Relaxed structures: Fe5Al

In Fe5Al, one Al atom in 4 was replaced by Si, Zn or In. All runs used one cell of 24 atoms, in which the atoms and the lattice relaxed.

Fe5Al (P4/mmm), spin-polarized, relaxed in PBEsol:
{"group": "P4/mmm", "cell": {"a": 2.81, "c": 8.417}, "sites": [["Al", "1d", 0.5, 0.5, 0.5], ["Fe", "1a", 0, 0, 0], ["Fe", "2g", 0, 0, 0.3198], ["Fe", "2h", 0.5, 0.5, 0.1656]]}

Fe5Al (P4/mmm), spin-polarized, relaxed in r2SCAN (doubtful):
{"group": "P4/mmm", "cell": {"a": 2.97, "c": 8.181}, "sites": [["Al", "1d", 0.5, 0.5, 0.5], ["Fe", "1a", 0, 0, 0], ["Fe", "2g", 0, 0, 0.3261], ["Fe", "2h", 0.5, 0.5, 0.1687]]}

Si substituting for Al in Fe5Al (P4/mmm), 1 in 4, spin-polarized, relaxed in PBEsol:
{"group": "I4/mmm", "cell": {"a": 5.606, "c": 16.716}, "sites": [["Al", "2a", 0, 0, 0], ["Al", "4c", 0, 0.5, 0], ["Fe", "4e", 0, 0, 0.1648], ["Fe", "4e", 0, 0, 0.3315], ["Fe", "8f", 0.25, 0.25, 0.25], ["Fe", "8g", 0, 0.5, 0.1666], ["Fe", "16m", 0.2441, 0.2441, 0.4126], ["Si", "2b", 0, 0, 0.5]]}

Si substituting for Al in Fe5Al (P4/mmm), 1 in 4, spin-polarized, relaxed in r2SCAN (doubtful):
{"group": "I4/mmm", "cell": {"a": 5.933, "c": 16.188}, "sites": [["Al", "2a", 0, 0, 0], ["Al", "4c", 0, 0.5, 0], ["Fe", "4e", 0, 0, 0.1642], ["Fe", "4e", 0, 0, 0.335], ["Fe", "8f", 0.25, 0.25, 0.25], ["Fe", "8g", 0, 0.5, 0.1651], ["Fe", "16m", 0.2469, 0.2469, 0.4156], ["Si", "2b", 0, 0, 0.5]]}

Zn substituting for Al in Fe5Al (P4/mmm), 1 in 4, spin-polarized, relaxed in PBEsol:
{"group": "I4/mmm", "cell": {"a": 5.641, "c": 16.794}, "sites": [["Al", "2a", 0, 0, 0], ["Al", "4c", 0, 0.5, 0], ["Fe", "4e", 0, 0, 0.1673], ["Fe", "4e", 0, 0, 0.3322], ["Fe", "8f", 0.25, 0.25, 0.25], ["Fe", "8g", 0, 0.5, 0.1674], ["Fe", "16m", 0.2493, 0.2493, 0.41], ["Zn", "2b", 0, 0, 0.5]]}

Zn substituting for Al in Fe5Al (P4/mmm), 1 in 4, spin-polarized, relaxed in r2SCAN (doubtful):
{"group": "I4/mmm", "cell": {"a": 5.92, "c": 16.497}, "sites": [["Al", "2a", 0, 0, 0], ["Al", "4c", 0, 0.5, 0], ["Fe", "4e", 0, 0, 0.1642], ["Fe", "4e", 0, 0, 0.3321], ["Fe", "8f", 0.25, 0.25, 0.25], ["Fe", "8g", 0, 0.5, 0.1654], ["Fe", "16m", 0.2484, 0.2484, 0.4128], ["Zn", "2b", 0, 0, 0.5]]}

In substituting for Al in Fe5Al (P4/mmm), 1 in 4, spin-polarized, relaxed in PBEsol:
{"group": "I4/mmm", "cell": {"a": 5.677, "c": 16.988}, "sites": [["Al", "2a", 0, 0, 0], ["Al", "4c", 0, 0.5, 0], ["Fe", "4e", 0, 0, 0.17], ["Fe", "4e", 0, 0, 0.332], ["Fe", "8f", 0.25, 0.25, 0.25], ["Fe", "8g", 0, 0.5, 0.1684], ["Fe", "16m", 0.2431, 0.2431, 0.0931], ["In", "2b", 0, 0, 0.5]]}

In substituting for Al in Fe5Al (P4/mmm), 1 in 4, spin-polarized, relaxed in r2SCAN (doubtful):
{"group": "I4/mmm", "cell": {"a": 5.988, "c": 16.555}, "sites": [["Al", "2a", 0, 0, 0], ["Al", "4c", 0, 0.5, 0], ["Fe", "4e", 0, 0, 0.1669], ["Fe", "4e", 0, 0, 0.3309], ["Fe", "8f", 0.25, 0.25, 0.25], ["Fe", "8g", 0, 0.5, 0.1663], ["Fe", "16m", 0.245, 0.245, 0.0905], ["In", "2b", 0, 0, 0.5]]}
